Relaxed structures: MgGeAs2

In MgGeAs2 at 0.5 GPa, every Mg atom was replaced by Ca or Zn. Each began in the structure of MgGeAs2, and the atoms and the lattice relaxed at 0.5 GPa within its symmetry.

MgGeAs2 (I-42d), at 0.5 GPa, relaxed in PBEsol (VASP):
{"group": "I-42d", "cell": {"a": 5.959, "c": 11.009}, "sites": [["As", "8d", 0.2254, 0.75, 0.625], ["Ge", "4b", 0, 0, 0.5], ["Mg", "4a", 0, 0, 0]]}

MgGeAs2 (I-42d), at 0.5 GPa, relaxed in vdW-DF2 (VASP):
{"group": "I-42d", "cell": {"a": 6.089, "c": 11.69}, "sites": [["As", "8d", 0.2349, 0.75, 0.625], ["Ge", "4b", 0, 0, 0.5], ["Mg", "4a", 0, 0, 0]]}

MgGeAs2 (I-42d), at 0.5 GPa, relaxed in B1WC (VASP):
{"group": "I-42d", "cell": {"a": 5.927, "c": 10.948}, "sites": [["As", "8d", 0.2243, 0.75, 0.625], ["Ge", "4b", 0, 0, 0.5], ["Mg", "4a", 0, 0, 0]]}

MgGeAs2 (I-42d), at 0.5 GPa, relaxed in LDA (SIESTA):
{"group": "I-42d", "cell": {"a": 5.928, "c": 11.01}, "sites": [["As", "8d", 0.2276, 0.75, 0.625], ["Ge", "4b", 0, 0, 0.5], ["Mg", "4a", 0, 0, 0]]}

CaGeAs2 (I-42d), at 0.5 GPa, relaxed in PBEsol (VASP):
{"group": "I-42d", "cell": {"a": 6.93, "c": 8.163}, "sites": [["As", "8d", 0.1896, 0.75, 0.625], ["Ca", "4a", 0, 0, 0], ["Ge", "4b", 0, 0, 0.5]]}

CaGeAs2 (I-42d), at 0.5 GPa, relaxed in r2SCAN (GPAW):
{"group": "I-42d", "cell": {"a": 6.902, "c": 8.516}, "sites": [["As", "8d", 0.1872, 0.75, 0.625], ["Ca", "4a", 0, 0, 0], ["Ge", "4b", 0, 0, 0.5]]}

CaGeAs2 (I-42d), at 0.5 GPa, relaxed in HSE06 (VASP):
{"group": "I-42d", "cell": {"a": 6.89, "c": 8.553}, "sites": [["As", "8d", 0.1865, 0.75, 0.625], ["Ca", "4a", 0, 0, 0], ["Ge", "4b", 0, 0, 0.5]]}

CaGeAs2 (I-42d), at 0.5 GPa, relaxed in LDA (SIESTA):
{"group": "I-42d", "cell": {"a": 6.893, "c": 8.072}, "sites": [["As", "8d", 0.1934, 0.75, 0.625], ["Ca", "4a", 0, 0, 0], ["Ge", "4b", 0, 0, 0.5]]}

ZnGeAs2 (I-42d), at 0.5 GPa, relaxed in PBEsol (VASP):
{"group": "I-42d", "cell": {"a": 5.647, "c": 11.172}, "sites": [["As", "8d", 0.2486, 0.75, 0.125], ["Ge", "4b", 0, 0, 0.5], ["Zn", "4a", 0, 0, 0]]}

ZnGeAs2 (I-42d), at 0.5 GPa, relaxed in vdW-DF2 (VASP):
{"group": "I-42d", "cell": {"a": 5.916, "c": 11.708}, "sites": [["As", "8d", 0.2493, 0.75, 0.125], ["Ge", "4b", 0, 0, 0.5], ["Zn", "4a", 0, 0, 0]]}

ZnGeAs2 (I-42d), at 0.5 GPa, relaxed in r2SCAN (GPAW):
{"group": "I-42d", "cell": {"a": 5.654, "c": 11.169}, "sites": [["As", "8d", 0.2499, 0.75, 0.625], ["Ge", "4b", 0, 0, 0.5], ["Zn", "4a", 0, 0, 0]]}

ZnGeAs2 (I-42d), at 0.5 GPa, relaxed in B1WC (VASP):
{"group": "I-42d", "cell": {"a": 5.626, "c": 11.103}, "sites": [["As", "8d", 0.2489, 0.75, 0.625], ["Ge", "4b", 0, 0, 0.5], ["Zn", "4a", 0, 0, 0]]}

ZnGeAs2 (I-42d), at 0.5 GPa, relaxed in LDA (SIESTA):
{"group": "I-42d", "cell": {"a": 5.617, "c": 11.146}, "sites": [["As", "8d", 0.2464, 0.75, 0.125], ["Ge", "4b", 0, 0, 0.5], ["Zn", "4a", 0, 0, 0]]}
